Computed properties of Hg2ZnSeTe2 (P3m1)

The starting structure is that of HgTe (F-43m), with 1/3 of the Te replaced by Se and 1/3 of the Hg replaced by Zn in one ordered arrangement.

How was it computed?
Structure relaxed by r2SCAN in the program VASP. Also run on that structure: the hybrid r2SCANh (VASP). Relaxed separately: PBEsol (VASP).

Computing times, on virtual CPUs of a shared Intel Xeon server
Method | k-points | One run
r2SCAN (VASP) | 6×6×2 | not given
PBEsol (VASP) | 6×6×2 | not given
r2SCAN+D3(BJ) (GPAW) | 6×6×2 | 2.7 min on 2 CPUs
TASK (VASP) | 6×6×2 | not given
r2SCANh (VASP) | 4×4×1 | not given
One run is the wall time to compute the 6-atom cell from scratch, at fixed geometry with those k-points, plus any analysis of its bands, orbitals and charges, which differs between methods.

Spin-orbit coupling is left out of the properties listed below, though the crystal holds Hg and Te. Optical values are for the mean permittivity over polarisations, from direct transitions, broadened by 0.1 eV or more, and lack excitons, local fields and phonons. They have a k-mesh of their own (10×10×4), which can leave them a few per cent off. In tests on known crystals, the index and extinction at 193 nm were typically 0.1 off, and at times 0.6. r2SCANh is a global hybrid on r2SCAN.

What does the calculation predict?
Property | Method and value
Band gap (eV) | r2SCAN gives 0.00, r2SCANh gives 0.16, PBEsol gives 0.00
Formation energy (eV/atom) | r2SCAN gives −0.304, PBEsol gives −0.221
Volume per atom (Å³) | r2SCAN gives 31.20, PBEsol gives 30.47
Reflectance at 589 nm (%) | r2SCAN gives 34.3, PBEsol gives 37.5
Refractive index at 589 nm | r2SCAN gives 3.50, PBEsol gives 3.41
Extinction coefficient at 193 nm | r2SCAN gives 2.12, PBEsol gives 2.15

It has no band gap in r2SCAN. Local-orbital vdW-DF in the program SIESTA disagrees on the volume per atom, giving 34.46 Å³. TASK in the program VASP disagrees on the extinction coefficient at 193 nm, giving 1.58. mBJ in the program VASP has no result, as it failed a test of convergence.

What is known of its stability?
At 0 K, PBEsol finds no imaginary vibration at the zone centre.

Where are the atoms?
The crystal is trigonal (P3m1). Its primitive cell in fractional coordinates:
a, b, c = 4.437, 4.437, 10.982 Å; α, β, γ = 90°, 90°, 120°
Zn 0 0 0.9871
Se 0.3333 0.6667 0.9313
Te 0 0 0.2277
Te 0.6667 0.3333 0.5852
Hg 0.6667 0.3333 0.3304
Hg 0.3333 0.6667 0.6884